Relaxed structures: AgAl

In AgAl, every Ag atom was replaced by Cu, Rh, Ir or Pt. Each began in the structure of AgAl, and the atoms and the lattice relaxed within its symmetry.

AgAl (P3m1), relaxed in PBE:
{"group": "P3m1", "cell": {"a": 2.972, "c": 17.789}, "sites": [["Ag", "1a", 0, 0, 0.0009], ["Ag", "1a", 0, 0, 0.2492], ["Ag", "1a", 0, 0, 0.4946], ["Ag", "1b", "1/3", "2/3", 0.63], ["Al", "1a", 0, 0, 0.7513], ["Al", "1b", "1/3", "2/3", 0.1251], ["Al", "1c", "2/3", "1/3", 0.374], ["Al", "1c", "2/3", "1/3", 0.8749]]}

CuAl (P3m1), relaxed in PBE:
{"group": "P3m1", "cell": {"a": 2.784, "c": 16.514}, "sites": [["Al", "1a", 0, 0, 0.7396], ["Al", "1b", "1/3", "2/3", 0.1292], ["Al", "1c", "2/3", "1/3", 0.3764], ["Al", "1c", "2/3", "1/3", 0.8809], ["Cu", "1a", 0, 0, 0.0059], ["Cu", "1a", 0, 0, 0.2524], ["Cu", "1a", 0, 0, 0.4969], ["Cu", "1b", "1/3", "2/3", 0.6188]]}

RhAl (P3m1), relaxed in PBE:
{"group": "P3m1", "cell": {"a": 2.879, "c": 16.17}, "sites": [["Al", "1a", 0, 0, 0.7432], ["Al", "1b", "1/3", "2/3", 0.1278], ["Al", "1c", "2/3", "1/3", 0.3705], ["Al", "1c", "2/3", "1/3", 0.8876], ["Rh", "1a", 0, 0, 0.0072], ["Rh", "1a", 0, 0, 0.2488], ["Rh", "1a", 0, 0, 0.4869], ["Rh", "1b", "1/3", "2/3", 0.628]]}

IrAl (P3m1), relaxed in PBE:
{"group": "P3m1", "cell": {"a": 2.863, "c": 16.478}, "sites": [["Al", "1a", 0, 0, 0.7454], ["Al", "1b", "1/3", "2/3", 0.1267], ["Al", "1c", "2/3", "1/3", 0.3707], ["Al", "1c", "2/3", "1/3", 0.8856], ["Ir", "1a", 0, 0, 0.0061], ["Ir", "1a", 0, 0, 0.2484], ["Ir", "1a", 0, 0, 0.4878], ["Ir", "1b", "1/3", "2/3", 0.6293]]}

PtAl (P3m1), relaxed in PBE:
{"group": "P3m1", "cell": {"a": 2.955, "c": 16.386}, "sites": [["Al", "1a", 0, 0, 0.7468], ["Al", "1b", "1/3", "2/3", 0.1269], ["Al", "1c", "2/3", "1/3", 0.3711], ["Al", "1c", "2/3", "1/3", 0.8834], ["Pt", "1a", 0, 0, 0.0045], ["Pt", "1a", 0, 0, 0.2491], ["Pt", "1a", 0, 0, 0.4859], ["Pt", "1b", "1/3", "2/3", 0.6323]]}

CuAl (P3m1), held on the lattice of AgAl, relaxed in PBE:
{"group": "P3m1", "cell": {"a": 2.972, "c": 17.788}, "sites": [["Al", "1a", 0, 0, 0.7283], ["Al", "1b", "1/3", "2/3", 0.1351], ["Al", "1c", "2/3", "1/3", 0.3752], ["Al", "1c", "2/3", "1/3", 0.8892], ["Cu", "1a", 0, 0, 0.0164], ["Cu", "1a", 0, 0, 0.2549], ["Cu", "1a", 0, 0, 0.4912], ["Cu", "1b", "1/3", "2/3", 0.6097]]}
